Relaxed structures: Mn2Zn5Ga

One point defect at a time was put into Mn2Zn5Ga: Mn vacancy; Zn vacancy (site 3 of 3); H interstitial. The perfect cell has 32 atoms. Its lattice was held, and the atoms relaxed.

A neutral Mn vacancy in Mn2Zn5Ga (Pbam), 32-atom cell, spin-polarized, relaxed in r2SCAN:
31
Lattice="-5.3996 0 -3.8042 5.3996 0 -3.8042 0 -10.8044 0" pbc="T T T"
Zn 0.003 -10.791 -5.702
Ga 2.697 -10.799 -5.698
Zn -0.061 -8.105 -5.708
Zn 2.622 -8.066 -5.709
Zn -2.707 -5.416 -5.701
Ga 0.024 -5.435 -5.734
Zn -2.635 -2.737 -5.712
Zn 0.068 -2.684 -5.704
Mn -1.437 -9.489 -3.804
Mn 3.993 -9.492 -3.804
Zn -4.126 -9.361 -3.804
Zn 1.277 -9.392 -3.804
Zn -1.484 -6.796 -3.804
Zn 4.032 -6.8 -3.804
Mn 1.279 -6.708 -3.804
Mn -1.293 -4.089 -3.804
Mn 4.133 -4.106 -3.804
Zn -3.975 -4.046 -3.804
Zn 1.416 -4.007 -3.804
Zn -1.289 -1.396 -3.804
Zn 4.137 -1.404 -3.804
Mn -3.973 -1.308 -3.804
Mn 1.418 -1.311 -3.804
Zn 0.003 -10.791 -1.906
Ga 2.697 -10.799 -1.91
Zn -0.061 -8.105 -1.9
Zn 2.622 -8.066 -1.899
Zn -2.707 -5.416 -1.908
Ga 0.024 -5.435 -1.874
Zn -2.635 -2.737 -1.896
Zn 0.068 -2.684 -1.904

A neutral Mn vacancy in Mn2Zn5Ga (Pbam), 32-atom cell, spin-polarized, relaxed in PBEsol:
31
Lattice="-5.32 0 -3.713 5.32 0 -3.713 0 -10.6338 0" pbc="T T T"
Zn -0.001 -10.627 -5.555
Ga 2.656 -10.63 -5.551
Zn 2.57 -7.934 -5.556
Ga 0.015 -5.34 -5.571
Zn 2.665 -5.323 -5.551
Zn -2.576 -2.695 -5.583
Zn 0.082 -2.639 -5.561
Zn -0.089 -7.989 -5.548
Mn -1.466 -9.362 -3.713
Mn 3.942 -9.363 -3.713
Zn -4.083 -9.216 -3.713
Zn 1.245 -9.238 -3.713
Zn -1.465 -6.687 -3.713
Zn 3.96 -6.699 -3.713
Mn 1.244 -6.589 -3.713
Zn -3.897 -3.976 -3.713
Mn -1.279 -4.019 -3.713
Mn 4.126 -4.043 -3.713
Zn 1.408 -3.937 -3.713
Zn -1.257 -1.382 -3.713
Zn 4.085 -1.387 -3.713
Mn -3.904 -1.279 -3.713
Mn 1.408 -1.282 -3.713
Zn -0.001 -10.627 -1.871
Ga 2.656 -10.63 -1.875
Zn -0.089 -7.989 -1.878
Zn 2.57 -7.934 -1.87
Ga 0.015 -5.34 -1.855
Zn 2.665 -5.323 -1.875
Zn 0.082 -2.639 -1.865
Zn -2.576 -2.695 -1.843

A neutral Mn vacancy in Mn2Zn5Ga (Pbam), 32-atom cell, spin-polarized, relaxed in r2SCAN+rVV10:
31
Lattice="-5.3735 0 -3.787 5.3735 0 -3.787 0 -10.7492 0" pbc="T T T"
Zn 0.002 -10.736 -5.677
Ga 2.684 -10.744 -5.673
Zn -0.063 -8.064 -5.683
Zn 2.607 -8.023 -5.685
Zn -2.692 -5.389 -5.675
Ga 0.026 -5.409 -5.711
Zn -2.621 -2.723 -5.686
Zn 0.069 -2.671 -5.679
Mn -1.43 -9.44 -3.787
Mn 3.972 -9.444 -3.787
Zn -4.107 -9.311 -3.787
Zn 1.27 -9.345 -3.787
Zn -1.478 -6.76 -3.787
Zn 4.013 -6.766 -3.787
Mn 1.273 -6.674 -3.787
Mn -1.284 -4.068 -3.787
Mn 4.113 -4.084 -3.787
Zn -3.954 -4.027 -3.787
Zn 1.41 -3.988 -3.787
Zn -1.282 -1.389 -3.787
Zn 4.116 -1.397 -3.787
Mn -3.954 -1.302 -3.787
Mn 1.41 -1.305 -3.787
Zn 0.002 -10.736 -1.897
Ga 2.684 -10.744 -1.901
Zn -0.063 -8.064 -1.892
Zn 2.607 -8.023 -1.889
Zn -2.692 -5.389 -1.899
Ga 0.026 -5.409 -1.863
Zn -2.621 -2.723 -1.888
Zn 0.069 -2.671 -1.895

A neutral Zn vacancy (site 3 of 3) in Mn2Zn5Ga (Pbam), 32-atom cell, spin-polarized, relaxed in r2SCAN:
31
Lattice="-5.3996 0 -3.8042 5.3996 0 -3.8042 0 -10.8044 0" pbc="T T T"
Ga -2.643 -10.803 -5.706
Zn -0.075 -8.115 -5.706
Zn 2.624 -8.087 -5.706
Zn 2.651 -5.395 -5.706
Ga -0.021 -5.335 -5.706
Zn -2.588 -2.725 -5.706
Zn 0.032 -0.039 -5.706
Mn -1.409 -9.513 -3.8
Mn 3.991 -9.513 -3.808
Zn -4.111 -9.401 -3.807
Zn 1.289 -9.401 -3.802
Zn -1.441 -6.807 -3.8
Zn 3.959 -6.807 -3.809
Mn -4.138 -6.698 -3.804
Mn 1.261 -6.698 -3.804
Mn -1.312 -4.094 -3.785
Mn 4.088 -4.094 -3.823
Zn -4.028 -3.972 -3.776
Zn 1.371 -3.972 -3.833
Zn -1.22 -1.434 -3.846
Zn 4.18 -1.434 -3.762
Mn -3.95 -1.309 -3.831
Mn 1.45 -1.309 -3.777
Zn -0.071 -8.135 -1.902
Zn 2.638 -8.071 -1.902
Ga -0.017 -5.41 -1.902
Zn 2.689 -5.38 -1.902
Zn -2.67 -2.721 -1.902
Zn 0.065 -2.681 -1.902
Ga -2.688 -0.038 -1.902
Zn 0.015 -0.002 -1.902

A neutral Zn vacancy (site 3 of 3) in Mn2Zn5Ga (Pbam), 32-atom cell, spin-polarized, relaxed in PBEsol:
31
Lattice="-5.32 0 -3.713 5.32 0 -3.713 0 -10.6338 0" pbc="T T T"
Ga -2.562 -10.621 -5.57
Zn -0.082 -7.993 -5.57
Zn 2.574 -7.952 -5.57
Zn 2.564 -5.325 -5.57
Ga -0.083 -5.21 -5.57
Zn -2.52 -2.721 -5.57
Zn 0.094 -0.072 -5.57
Mn 3.973 -4.06 -3.773
Zn 1.3 -3.866 -3.766
Zn -1.12 -1.461 -3.786
Mn -3.807 -1.255 -3.771
Mn -1.375 -9.383 -3.704
Mn 3.945 -9.383 -3.722
Zn -4.044 -9.246 -3.71
Zn 1.276 -9.246 -3.717
Zn -1.447 -6.704 -3.717
Zn 3.873 -6.704 -3.709
Mn -4.116 -6.571 -3.714
Mn 1.204 -6.571 -3.712
Mn -1.347 -4.06 -3.653
Zn -4.02 -3.866 -3.66
Mn 1.513 -1.255 -3.656
Zn 4.2 -1.461 -3.64
Zn -0.079 -8.005 -1.857
Zn 2.582 -7.946 -1.857
Ga -0.051 -5.316 -1.857
Zn 2.599 -5.299 -1.857
Zn -2.644 -2.651 -1.857
Zn 0.083 -2.63 -1.857
Ga -2.606 -0.032 -1.857
Zn 0.047 -0.013 -1.857

A neutral Zn vacancy (site 3 of 3) in Mn2Zn5Ga (Pbam), 32-atom cell, spin-polarized, relaxed in r2SCAN+rVV10:
31
Lattice="-5.3735 0 -3.787 5.3735 0 -3.787 0 -10.7492 0" pbc="T T T"
Ga -2.631 -10.748 -5.681
Zn -0.074 -8.074 -5.681
Zn 2.611 -8.045 -5.681
Zn 2.638 -5.368 -5.681
Ga -0.022 -5.304 -5.681
Zn -2.574 -2.712 -5.681
Zn 0.034 -0.041 -5.681
Mn -1.4 -9.464 -3.783
Mn 3.973 -9.464 -3.791
Zn -4.09 -9.354 -3.789
Zn 1.283 -9.354 -3.785
Zn -1.434 -6.771 -3.783
Zn 3.939 -6.771 -3.791
Mn -4.119 -6.664 -3.787
Mn 1.254 -6.664 -3.787
Mn -1.306 -4.072 -3.769
Mn 4.067 -4.072 -3.805
Zn -4.01 -3.951 -3.758
Zn 1.364 -3.951 -3.816
Zn -1.213 -1.427 -3.83
Mn -3.931 -1.304 -3.811
Mn 1.443 -1.304 -3.763
Zn 4.16 -1.427 -3.744
Zn -0.07 -8.093 -1.894
Zn 2.625 -8.03 -1.894
Ga -0.019 -5.382 -1.894
Zn 2.673 -5.354 -1.894
Zn -2.659 -2.707 -1.894
Zn 0.065 -2.667 -1.894
Ga -2.672 -0.036 -1.894
Zn 0.017 -0.003 -1.894

A neutral H interstitial in Mn2Zn5Ga (Pbam), 32-atom cell, spin-polarized, relaxed in r2SCAN:
33
Lattice="-5.3996 0 -3.8042 5.3996 0 -3.8042 0 -10.8044 0" pbc="T T T"
Zn -0.1 -8.118 -5.765
Zn -0.017 -10.791 -5.656
Ga 2.693 -10.797 -5.673
Zn 2.589 -8.058 -5.651
Ga -0.056 -5.374 -5.66
Zn -2.667 -2.709 -5.654
Zn 0.033 -2.656 -5.656
Zn 2.733 -2.709 -5.657
Ga -2.707 -10.797 -5.639
Zn 2.633 -5.374 -5.634
Zn 1.318 -9.457 -3.753
Mn 3.953 -9.492 -3.753
Zn -4.113 -9.414 -3.753
Mn -1.414 -9.443 -3.753
H -0.163 -8.028 -3.753
Zn 3.895 -6.766 -3.753
Mn -4.179 -6.683 -3.753
Zn -1.564 -6.695 -3.753
Mn 1.186 -6.716 -3.753
Mn -1.322 -4.065 -3.753
Mn 4.076 -4.066 -3.753
Zn -4.019 -3.981 -3.753
Zn 1.376 -3.983 -3.753
Zn -1.296 -1.38 -3.753
Zn 4.098 -1.385 -3.753
Mn -4.005 -1.299 -3.753
Mn 1.401 -1.302 -3.753
Zn -0.017 -10.791 -1.851
Zn 2.589 -8.058 -1.856
Zn 2.634 -5.374 -1.872
Zn 0.033 -2.656 -1.851
Ga -0.056 -5.374 -1.847
Zn -0.1 -8.118 -1.742

A neutral H interstitial in Mn2Zn5Ga (Pbam), 32-atom cell, spin-polarized, relaxed in PBEsol:
33
Lattice="-5.32 0 -3.713 5.32 0 -3.713 0 -10.6338 0" pbc="T T T"
Zn -0.102 -7.986 -5.633
Ga -2.665 -10.625 -5.501
Zn -0.014 -10.619 -5.524
Ga 2.655 -10.625 -5.538
Zn 2.552 -7.931 -5.519
Ga -0.061 -5.291 -5.525
Zn 2.588 -5.289 -5.496
Zn -2.627 -2.666 -5.519
Zn 2.693 -2.666 -5.521
Zn 0.034 -2.613 -5.521
Zn -4.049 -9.264 -3.663
Mn -1.38 -9.287 -3.663
Zn 1.299 -9.308 -3.663
Mn 3.89 -9.346 -3.663
H -0.136 -7.922 -3.663
Zn 3.829 -6.657 -3.663
Mn -4.118 -6.57 -3.663
Zn -1.543 -6.59 -3.663
Mn 1.154 -6.62 -3.663
Mn -1.304 -4.007 -3.663
Mn 4.016 -4.005 -3.663
Zn -3.96 -3.915 -3.663
Zn 1.352 -3.917 -3.663
Zn -1.274 -1.358 -3.663
Zn 4.04 -1.366 -3.663
Mn -3.942 -1.274 -3.663
Mn 1.38 -1.273 -3.663
Zn -0.014 -10.619 -1.803
Zn 2.552 -7.931 -1.808
Ga -0.061 -5.291 -1.802
Zn 2.588 -5.289 -1.831
Zn 0.034 -2.613 -1.806
Zn -0.102 -7.986 -1.694

A neutral H interstitial in Mn2Zn5Ga (Pbam), 32-atom cell, spin-polarized, relaxed in r2SCAN+rVV10:
33
Lattice="-5.3735 0 -3.787 5.3735 0 -3.787 0 -10.7492 0" pbc="T T T"
Zn -0.1 -8.076 -5.737
Ga -2.694 -10.742 -5.613
Zn -0.017 -10.736 -5.63
Ga 2.68 -10.742 -5.647
Zn 2.577 -8.017 -5.626
Ga -0.057 -5.346 -5.634
Zn 2.621 -5.346 -5.61
Zn -2.655 -2.695 -5.628
Zn 2.719 -2.695 -5.632
Zn 0.032 -2.642 -5.631
Zn -4.094 -9.365 -3.736
Mn -1.408 -9.396 -3.736
Zn 1.311 -9.409 -3.736
Mn 3.934 -9.443 -3.736
H -0.156 -7.992 -3.736
Zn -1.555 -6.662 -3.736
Mn 1.183 -6.681 -3.736
Zn 3.876 -6.73 -3.736
Mn -4.159 -6.649 -3.736
Zn -4 -3.962 -3.736
Mn -1.316 -4.043 -3.736
Zn 1.368 -3.963 -3.736
Mn 4.056 -4.045 -3.736
Zn -1.29 -1.372 -3.736
Zn 4.078 -1.377 -3.736
Mn -3.987 -1.292 -3.736
Mn 1.393 -1.296 -3.736
Zn 2.621 -5.346 -1.863
Zn -0.017 -10.736 -1.842
Zn 2.577 -8.017 -1.847
Ga -0.057 -5.346 -1.839
Zn 0.032 -2.642 -1.842
Zn -0.1 -8.076 -1.735
